Relaxed structures: In2Ga2GeO8

Biaxial strain was applied to In2Ga2GeO8 in the (001) plane. Positive strain is tensile. Indices refer to the conventional cell of the ordered crystal (C2/m). The atoms and the rest of the lattice relaxed, so that the only stress is the imposed one.

In2Ga2GeO8 (C2/m), relaxed in PBEsol (VASP):
{"group": "C2/m", "cell": {"a": 12.939, "b": 3.154, "c": 9.731, "beta": 125.05}, "sites": [["Ga", "4i", 0.0302, 0.5, 0.718], ["Ge", "2a", 0, 0, 0], ["In", "4i", 0.2372, 0, 0.6463], ["O", "4i", 0.044, 0.5, 0.9169], ["O", "4i", 0.0959, 0, 0.699], ["O", "4i", 0.1426, 0.5, 0.4583], ["O", "4i", 0.1596, 0, 0.1924]]}

In2Ga2GeO8 (C2/m), -1% biaxial strain in the (001) plane, relaxed in r2SCAN (VASP):
{"group": "C2/m", "cell": {"a": 12.825, "b": 3.121, "c": 9.796, "beta": 124.91}, "sites": [["Ga", "4i", 0.0313, 0.5, 0.7219], ["Ge", "2a", 0, 0, 0], ["In", "4i", 0.2363, 0, 0.6444], ["O", "4i", 0.0477, 0.5, 0.921], ["O", "4i", 0.0976, 0, 0.7013], ["O", "4i", 0.1411, 0.5, 0.4565], ["O", "4i", 0.1571, 0, 0.1952]]}

In2Ga2GeO8 (C2/m), -1% biaxial strain in the (001) plane, relaxed in PBEsol (VASP):
{"group": "C2/m", "cell": {"a": 12.809, "b": 3.123, "c": 9.776, "beta": 124.7}, "sites": [["Ga", "4i", 0.0306, 0.5, 0.7203], ["Ge", "2a", 0, 0, 0], ["In", "4i", 0.2367, 0, 0.6448], ["O", "4i", 0.0474, 0.5, 0.9201], ["O", "4i", 0.0969, 0, 0.7003], ["O", "4i", 0.1418, 0.5, 0.4572], ["O", "4i", 0.1582, 0, 0.1944]]}

In2Ga2GeO8 (C2/m), -2% biaxial strain in the (001) plane, relaxed in r2SCAN (VASP):
{"group": "C2/m", "cell": {"a": 12.695, "b": 3.089, "c": 9.842, "beta": 124.6}, "sites": [["Ga", "4i", 0.0318, 0.5, 0.7245], ["Ge", "2a", 0, 0, 0], ["In", "4i", 0.2357, 0, 0.6429], ["O", "4i", 0.0516, 0.5, 0.9248], ["O", "4i", 0.099, 0, 0.7031], ["O", "4i", 0.1401, 0.5, 0.4554], ["O", "4i", 0.1551, 0, 0.1975]]}

In2Ga2GeO8 (C2/m), -2% biaxial strain in the (001) plane, relaxed in PBEsol (VASP):
{"group": "C2/m", "cell": {"a": 12.68, "b": 3.091, "c": 9.835, "beta": 124.47}, "sites": [["Ga", "4i", 0.0312, 0.5, 0.7242], ["Ge", "2a", 0, 0, 0], ["In", "4i", 0.2355, 0, 0.6427], ["O", "4i", 0.0526, 0.5, 0.9254], ["O", "4i", 0.0987, 0, 0.7033], ["O", "4i", 0.1404, 0.5, 0.4558], ["O", "4i", 0.1553, 0, 0.1982]]}

In2Ga2GeO8 (C2/m), -3% biaxial strain in the (001) plane, relaxed in r2SCAN (VASP):
{"group": "C2/m", "cell": {"a": 12.566, "b": 3.058, "c": 9.91, "beta": 124.49}, "sites": [["Ga", "4i", 0.0326, 0.5, 0.7296], ["Ge", "2a", 0, 0, 0], ["In", "4i", 0.234, 0, 0.6405], ["O", "4i", 0.0578, 0.5, 0.9316], ["O", "4i", 0.1017, 0, 0.7079], ["O", "4i", 0.1384, 0.5, 0.4541], ["O", "4i", 0.1511, 0, 0.2022]]}

In2Ga2GeO8 (C2/m), -3% biaxial strain in the (001) plane, relaxed in PBEsol (VASP):
{"group": "C2/m", "cell": {"a": 12.55, "b": 3.06, "c": 9.901, "beta": 124.34}, "sites": [["Ga", "4i", 0.032, 0.5, 0.7293], ["Ge", "2a", 0, 0, 0], ["In", "4i", 0.2337, 0, 0.6402], ["O", "4i", 0.0592, 0.5, 0.9327], ["O", "4i", 0.1017, 0, 0.7087], ["O", "4i", 0.1386, 0.5, 0.4546], ["O", "4i", 0.1506, 0, 0.2036]]}

In2Ga2GeO8 (C2/m), -3% biaxial strain in the (001) plane, other dimensions held, relaxed in r2SCAN (VASP):
{"group": "C2/m", "cell": {"a": 12.566, "b": 3.058, "c": 9.651, "beta": 124.38}, "sites": [["Ga", "4i", 0.033, 0.5, 0.7272], ["Ge", "2a", 0, 0, 0], ["In", "4i", 0.2349, 0, 0.6419], ["O", "4i", 0.0596, 0.5, 0.9336], ["O", "4i", 0.1022, 0, 0.7075], ["O", "4i", 0.138, 0.5, 0.4551], ["O", "4i", 0.1493, 0, 0.2039]]}

In2Ga2GeO8 (C2/m), -3% biaxial strain in the (001) plane, other dimensions held, relaxed in PBEsol (VASP):
{"group": "C2/m", "cell": {"a": 12.55, "b": 3.06, "c": 9.636, "beta": 124.23}, "sites": [["Ga", "4i", 0.0321, 0.5, 0.7273], ["Ge", "2a", 0, 0, 0], ["In", "4i", 0.2344, 0, 0.6418], ["O", "4i", 0.0619, 0.5, 0.9358], ["O", "4i", 0.1022, 0, 0.7086], ["O", "4i", 0.1382, 0.5, 0.4557], ["O", "4i", 0.1479, 0, 0.2062]]}
